Relaxed structures: ZnSiN2

Biaxial strain was applied to ZnSiN2 in the (10-10) plane. Positive strain is tensile. Indices refer to the conventional cell of the ordered crystal (R3m). The atoms and the rest of the lattice relaxed, so that the only stress is the imposed one.

ZnSiN2 (R3m), -3% biaxial strain in the (10-10) plane, relaxed in PBEsol (GPAW):
{"group": "Cm", "cell": {"a": 5.428, "b": 2.97, "c": 5.356, "beta": 110.95}, "sites": [["N", "2a", 0.3652, 0, 0.1042], ["N", "2a", 0.3844, 0.5, 0.6541], ["Si", "2a", 0.4911, 0.5, 0.9831], ["Zn", "2a", 0.0092, 0.5, 0.5086]]}

ZnSiN2 (R3m), -1.5% biaxial strain in the (10-10) plane, relaxed in PBEsol (GPAW):
{"group": "Cm", "cell": {"a": 5.363, "b": 3.016, "c": 5.404, "beta": 109.94}, "sites": [["N", "2a", 0.3667, 0, 0.1041], ["N", "2a", 0.3853, 0.5, 0.6563], ["Si", "2a", 0.4922, 0.5, 0.9815], ["Zn", "2a", 0.0058, 0.5, 0.5082]]}

ZnSiN2 (R3m), +1.5% biaxial strain in the (10-10) plane, relaxed in PBEsol (GPAW):
{"group": "Cm", "cell": {"a": 5.248, "b": 3.107, "c": 5.502, "beta": 107.91}, "sites": [["N", "2a", 0.1131, 0, 0.3399], ["N", "2a", 0.1313, 0.5, 0.8974], ["Si", "2a", 0.0058, 0, 0.0218], ["Zn", "2a", 0.4998, 0, 0.4909]]}

ZnSiN2 (R3m), +3% biaxial strain in the (10-10) plane, relaxed in PBEsol (GPAW):
{"group": "Cm", "cell": {"a": 5.197, "b": 3.153, "c": 5.552, "beta": 106.92}, "sites": [["N", "2a", 0.1123, 0, 0.3383], ["N", "2a", 0.1308, 0.5, 0.899], ["Si", "2a", 0.0048, 0, 0.0235], ["Zn", "2a", 0.0021, 0.5, 0.4892]]}

ZnSiN2 (R3m), +3% biaxial strain in the (10-10) plane, other dimensions held, relaxed in PBEsol (GPAW):
{"group": "Cm", "cell": {"a": 5.303, "b": 3.153, "c": 5.599, "beta": 108.4}, "sites": [["N", "2a", 0.3689, 0, 0.0998], ["N", "2a", 0.3868, 0.5, 0.6606], ["Si", "2a", 0.4947, 0.5, 0.9764], ["Zn", "2a", 0.4996, 0, 0.5132]]}
